Relaxed structures: Pd2AsTe3

In Pd2AsTe3, every As atom was replaced by P or Sc. Each began in the structure of Pd2AsTe3, and the atoms and the lattice relaxed within its symmetry.

Pd2AsTe3 (P-3m1), relaxed in PBEsol (our DFT code):
{"group": "P-3m1", "cell": {"a": 7.971, "c": 4.892}, "sites": [["As", "2d", "1/3", "2/3", 0.2439], ["Pd", "1a", 0, 0, 0], ["Pd", "3e", 0, 0.5, 0], ["Te", "6i", 0.1711, 0.3421, 0.7248]]}

Pd2AsTe3 (P-3m1), relaxed in TM (VASP):
{"group": "P-3m1", "cell": {"a": 7.978, "c": 4.895}, "sites": [["As", "2d", "1/3", "2/3", 0.2413], ["Pd", "1a", 0, 0, 0], ["Pd", "3e", 0, 0.5, 0], ["Te", "6i", 0.171, 0.3421, 0.7252]]}

Pd2PTe3 (P-3m1), relaxed in TM (VASP):
{"group": "P-3m1", "cell": {"a": 7.9, "c": 4.923}, "sites": [["P", "2d", "1/3", "2/3", 0.199], ["Pd", "1a", 0, 0, 0], ["Pd", "3e", 0, 0.5, 0], ["Te", "6i", 0.17, 0.34, 0.7202]]}

Pd2ScTe3 (P-3m1), unstable to distortion according to a learned potential, relaxed in r2SCAN (our DFT code):
{"group": "P-3m1", "cell": {"a": 8.789, "c": 4.395}, "sites": [["Pd", "1a", 0, 0, 0], ["Pd", "3e", 0, 0.5, 0], ["Sc", "2d", "1/3", "2/3", 0.3229], ["Te", "6i", 0.1839, 0.3677, 0.7498]]}

Pd2ScTe3 (P-3m1), unstable to distortion according to a learned potential, relaxed in TM (VASP) (doubtful: it relaxed to a cell whose proportions differ from the given one's by over 8%):
{"group": "P-3m1", "cell": {"a": 8.829, "c": 4.124}, "sites": [["Pd", "1a", 0, 0, 0], ["Pd", "3e", 0, 0.5, 0], ["Sc", "2d", "1/3", "2/3", 0.3189], ["Te", "6i", 0.1817, 0.3634, 0.7509]]}

Pd2ScTe3 (P-3m1), unstable to distortion according to a learned potential, relaxed in HSE06 (our DFT code):
{"group": "P-3m1", "cell": {"a": 8.851, "c": 4.298}, "sites": [["Pd", "1a", 0, 0, 0], ["Pd", "3e", 0, 0.5, 0], ["Sc", "2d", "1/3", "2/3", 0.3319], ["Te", "6i", 0.1848, 0.3696, 0.7556]]}

Pd2PTe3 (P-3m1), held on the lattice of Pd2AsTe3, relaxed in PBEsol (our DFT code):
{"group": "P-3m1", "cell": {"a": 7.971, "c": 4.892}, "sites": [["P", "2d", "1/3", "2/3", 0.1954], ["Pd", "1a", 0, 0, 0], ["Pd", "3e", 0, 0.5, 0], ["Te", "6i", 0.1698, 0.3396, 0.7223]]}

Pd2PTe3 (P-3m1), held on the lattice of Pd2AsTe3, relaxed in r2SCAN (our DFT code):
{"group": "P-3m1", "cell": {"a": 8.035, "c": 5.038}, "sites": [["P", "2d", "1/3", "2/3", 0.1822], ["Pd", "1a", 0, 0, 0], ["Pd", "3e", 0, 0.5, 0], ["Te", "6i", 0.169, 0.3379, 0.7278]]}

Pd2PTe3 (P-3m1), held on the lattice of Pd2AsTe3, relaxed in TM (VASP):
{"group": "P-3m1", "cell": {"a": 7.978, "c": 4.895}, "sites": [["P", "2d", "1/3", "2/3", 0.1943], ["Pd", "1a", 0, 0, 0], ["Pd", "3e", 0, 0.5, 0], ["Te", "6i", 0.1699, 0.3398, 0.723]]}
